Relaxed structures: Hf2ZrS6

Biaxial strain was applied to Hf2ZrS6 in the (0001) plane. Positive strain is tensile. The atoms and the rest of the lattice relaxed, so that the only stress is the imposed one.

Hf2ZrS6 (R-3), relaxed in vdW-DF-cx (SIESTA):
{"group": "R-3", "cell": {"a": 6.243, "c": 17.207}, "sites": [["Hf", "6c", 0, 0, 0.1667], ["S", "18f", 0, 0.3361, 0.415], ["Zr", "3b", 0, 0, 0.5]]}

Hf2ZrS6 (R-3), -1% biaxial strain in the (0001) plane, relaxed in PBE+D3(BJ) (VASP):
{"group": "R-3", "cell": {"a": 6.19, "c": 17.292}, "sites": [["Hf", "6c", 0, 0, 0.1667], ["S", "18f", 0, 0.664, 0.4148], ["Zr", "3b", 0, 0, 0.5]]}

Hf2ZrS6 (R-3), -1% biaxial strain in the (0001) plane, relaxed in vdW-DF-cx (SIESTA):
{"group": "R-3", "cell": {"a": 6.181, "c": 17.269}, "sites": [["Hf", "6c", 0, 0, 0.1667], ["S", "18f", 0, 0.6639, 0.5856], ["Zr", "3b", 0, 0, 0.5]]}

Hf2ZrS6 (R-3), +1% biaxial strain in the (0001) plane, relaxed in PBE+D3(BJ) (VASP):
{"group": "R-3", "cell": {"a": 6.315, "c": 17.159}, "sites": [["Hf", "6c", 0, 0, 0.1667], ["S", "18f", 0, 0.6639, 0.4161], ["Zr", "3b", 0, 0, 0.5]]}

Hf2ZrS6 (R-3), +1% biaxial strain in the (0001) plane, relaxed in vdW-DF-cx (SIESTA):
{"group": "R-3", "cell": {"a": 6.306, "c": 17.127}, "sites": [["Hf", "6c", 0, 0, 0.1668], ["S", "18f", 0.0001, 0.6639, 0.5844], ["Zr", "3b", 0, 0, 0.5]]}

Hf2ZrS6 (R-3), +2% biaxial strain in the (0001) plane, relaxed in PBE+D3(BJ) (VASP):
{"group": "R-3", "cell": {"a": 6.377, "c": 17.085}, "sites": [["Hf", "6c", 0, 0, 0.1667], ["S", "18f", 0, 0.3362, 0.4167], ["Zr", "3b", 0, 0, 0.5]]}

Hf2ZrS6 (R-3), +2% biaxial strain in the (0001) plane, relaxed in vdW-DF-cx (SIESTA):
{"group": "R-3", "cell": {"a": 6.368, "c": 17.048}, "sites": [["Hf", "6c", 0, 0, 0.1667], ["S", "18f", 0, 0.6638, 0.5838], ["Zr", "3b", 0, 0, 0.5]]}

Hf2ZrS6 (R-3), +2% biaxial strain in the (0001) plane, other dimensions held, relaxed in PBE+D3(BJ) (VASP):
{"group": "R-3", "cell": {"a": 6.377, "c": 17.227}, "sites": [["Hf", "6c", 0, 0, 0.1667], ["S", "18f", 0, 0.3362, 0.4173], ["Zr", "3b", 0, 0, 0.5]]}

Hf2ZrS6 (R-3), +2% biaxial strain in the (0001) plane, other dimensions held, relaxed in vdW-DF-cx (SIESTA):
{"group": "R-3", "cell": {"a": 6.368, "c": 17.206}, "sites": [["Hf", "6c", 0, 0, 0.1667], ["S", "18f", 0, 0.6638, 0.5832], ["Zr", "3b", 0, 0, 0.5]]}
